Trigonal Mn5S6 from first principles

This crystal was built from Cr5S6 (P-31c) by replacing Cr by Mn.

r2SCAN: meta-GGA DFT (VASP), gave the structure
PBEsol: plane-wave DFT (GPAW), relaxed for itself
SevenNet-l3i5: machine-learned potential, relaxed for itself

Computing times, on virtual CPUs of a shared Intel Xeon server
Method | k-points | One run
r2SCAN (VASP) | 6×6×3 | not given
PBEsol (GPAW) | 6×6×3 | 6.3 min on 8 CPUs
HSE06 (VASP) | 4×4×2 | not given
SevenNet-l3i5 | n/a | 1.3 s on 1 CPU
PBEsol+DMFT (w2dynamics) | 6×6×4 | not given
One run is the wall time to compute the 22-atom cell from scratch, at fixed geometry with those k-points, plus any analysis of its bands, orbitals and charges, which differs between methods. DMFT's k-points and times are for primitive cells, which can have fewer atoms, and one run covers its bands and all the iterations of its loop.

r2SCAN tends to overstate a metal's moments. The formation energy's elemental references include antiferromagnetic fcc Mn and the S8 molecule. The density of states is a broadened average over interpolated bands, and can be 20% or more from the value at the Fermi level itself. Bulk Mn5S6 was computed with parallel spins. At its relaxed geometry under PBEsol, one antiparallel start ends about 75 meV per magnetic atom lower, so the moment, gap and stability given are not the ground state's. That test may not hold for r2SCAN, which finds much larger moments.

Property | Method and value
Formation energy (eV/atom) | r2SCAN gives −0.973, PBEsol gives −0.594, SevenNet-l3i5 gives −0.551
Spin moment per atom (μB) | r2SCAN gives 2.09, PBEsol gives 0.93
Volume per atom (Å³) | r2SCAN gives 18.24, PBEsol gives 13.49, SevenNet-l3i5 gives 17.31
Bulk modulus (GPa) | SevenNet-l3i5 gives 60
Density of states within 0.4 eV of E_F (states/eV per atom) | r2SCAN gives 0.38, PBEsol gives 0.73

It has no band gap in r2SCAN, and the states at the Fermi level are mainly Mn d and S p. Dynamical mean-field theory (PBEsol+DMFT in w2dynamics; U = 6 eV and J = 0.76 eV on Mn d; a static U of 3 eV on S p) describes the paramagnet at 600 K. Such results depend on U and J, and some true Mott insulators stay metals. The paramagnet is a bad metal, in which d electrons of Mn scatter too strongly to form quasiparticles, so it has no mass enhancement. It has unscreened d moments of up to 4.3 μB.

At 0 K, SevenNet-l3i5 finds no imaginary vibration at the zone centre.

Trigonal, P-31c (No. 163), with a = 6.248 Å, c = 11.873 Å
S 12i (0.0193, 0.3358, 0.1214)
Mn 2a (0, 0, 1/4), 2b (0, 0, 0), 2c (1/3, 2/3, 1/4), 4f (2/3, 1/3, 0.0205)